Relaxed structures: Ga2AlSb3

In Ga2AlSb3, one Ga atom in 8 (site 2 of 4) was replaced by Zn, Ge or Cd. All runs used one cell of 24 atoms, in which the atoms and the lattice relaxed.

Ga2AlSb3 (P1), relaxed in PBE (VASP):
24
Lattice="-2.5431 -4.4002 7.1903 2.5441 -4.4019 -7.191 11.4214 -2.2018 -0.009" pbc="T T T"
Sb 6.348 -6.603 -4.498
Sb 2.543 -4.401 -4.493
Sb 10.153 -4.403 -4.503
Ga 8.885 -6.603 -3.6
Ga 5.082 -4.402 -3.594
Sb 5.081 -8.803 -0.902
Sb 1.269 -6.601 -0.903
Sb 8.883 -6.603 -0.905
Sb 5.08 -4.402 -0.902
Sb 1.269 -2.2 -0.903
Sb 8.882 -2.202 -0.904
Ga 7.616 -8.804 -0.008
Al 3.811 -6.602 -0.006
Al 0.001 -4.401 -0.001
Ga 7.615 -4.402 -0.007
Al 3.811 -2.201 -0.005
Al 0.001 0 0
Sb 3.804 -6.602 2.693
Sb -0.001 -4.401 2.698
Sb 7.61 -4.402 2.688
Ga 10.149 -8.803 3.583
Ga 6.341 -6.602 3.59
Ga 2.539 -4.401 3.597
Ga 10.148 -4.402 3.583

Zn substituting for Ga (site 2 of 4) in Ga2AlSb3 (P1), 1 in 8, relaxed in PBE (VASP):
24
Lattice="-2.5298 -4.3619 7.1579 2.541 -4.3983 -7.1762 11.4449 -2.2046 0.0071" pbc="T T T"
Al 13.972 -6.605 -7.157
Sb 6.355 -6.547 -4.47
Sb 2.582 -4.382 -4.478
Ga 1.283 -6.561 -3.606
Ga 8.877 -6.606 -3.602
Zn 5.063 -4.404 -3.578
Ga 12.707 -4.426 -3.595
Sb 5.097 -8.766 -0.913
Sb 1.292 -6.572 -0.91
Sb 8.912 -6.577 -0.901
Sb 5.109 -4.384 -0.928
Sb 1.287 -2.182 -0.904
Ga 7.627 -8.774 -0.017
Al 3.834 -6.557 0.002
Al 0.012 -4.38 -0.009
Ga 7.605 -4.395 0.001
Al 3.83 -2.223 0.016
Sb 7.636 -8.757 2.681
Sb 3.811 -6.6 2.694
Sb 0.021 -4.37 2.691
Sb 7.654 -4.387 2.695
Ga 6.329 -6.568 3.562
Ga 2.575 -4.38 3.561
Sb 6.37 -6.566 6.258

Ge substituting for Ga (site 2 of 4) in Ga2AlSb3 (P1), 1 in 8, relaxed in PBE (VASP):
24
Lattice="-2.5542 -4.4166 7.21 2.5663 -4.4371 -7.2183 11.4611 -2.2292 -0.0243" pbc="T T T"
Sb 6.408 -6.699 -4.544
Sb 2.53 -4.431 -4.514
Sb 10.194 -4.45 -4.538
Ga 8.948 -6.653 -3.619
Ge 5.121 -4.449 -3.634
Sb 5.116 -8.857 -0.909
Sb 8.912 -6.656 -0.924
Sb 1.276 -6.636 -0.912
Sb 5.103 -4.426 -0.881
Sb 1.264 -2.215 -0.907
Ga 7.663 -8.867 -0.02
Al 3.822 -6.66 -0.024
Al 11.46 -6.657 -0.034
Ga 7.671 -4.439 -0.014
Al 3.811 -2.201 -0.029
Sb 3.849 -6.601 2.689
Sb -0.009 -4.418 2.691
Sb 7.624 -4.435 2.686
Ga 10.183 -8.847 3.577
Ga 6.396 -6.659 3.596
Ga 10.171 -4.456 3.578
Ga 2.517 -4.427 3.613
Sb 6.359 -6.638 6.295
Al -2.548 -4.415 7.204

Cd substituting for Ga (site 2 of 4) in Ga2AlSb3 (P1), 1 in 8, relaxed in PBE (VASP):
24
Lattice="-2.5358 -4.3954 7.1898 2.5469 -4.4235 -7.2031 11.508 -2.2191 0.0211" pbc="T T T"
Sb 6.452 -6.674 -4.504
Sb 2.452 -4.402 -4.543
Ga 8.964 -6.661 -3.598
Ga 1.289 -6.622 -3.605
Cd 5.06 -4.434 -3.59
Sb 5.13 -8.827 -0.907
Sb 1.298 -6.616 -0.904
Sb 8.966 -6.625 -0.887
Sb 1.288 -2.199 -0.905
Sb 5.157 -4.415 -0.801
Ga 7.674 -8.831 -0.005
Al 3.852 -6.615 -0.002
Al 0.015 -4.409 -0.008
Ga 7.686 -4.423 0.04
Al 3.848 -2.226 0.014
Sb 7.657 -8.807 2.702
Sb 3.88 -6.562 2.68
Sb 0.026 -4.404 2.702
Sb 7.728 -4.432 2.738
Ga 10.202 -8.821 3.595
Ga 6.375 -6.601 3.582
Ga 2.585 -4.408 3.587
Sb 6.399 -6.612 6.279
Al 8.939 -6.615 7.189
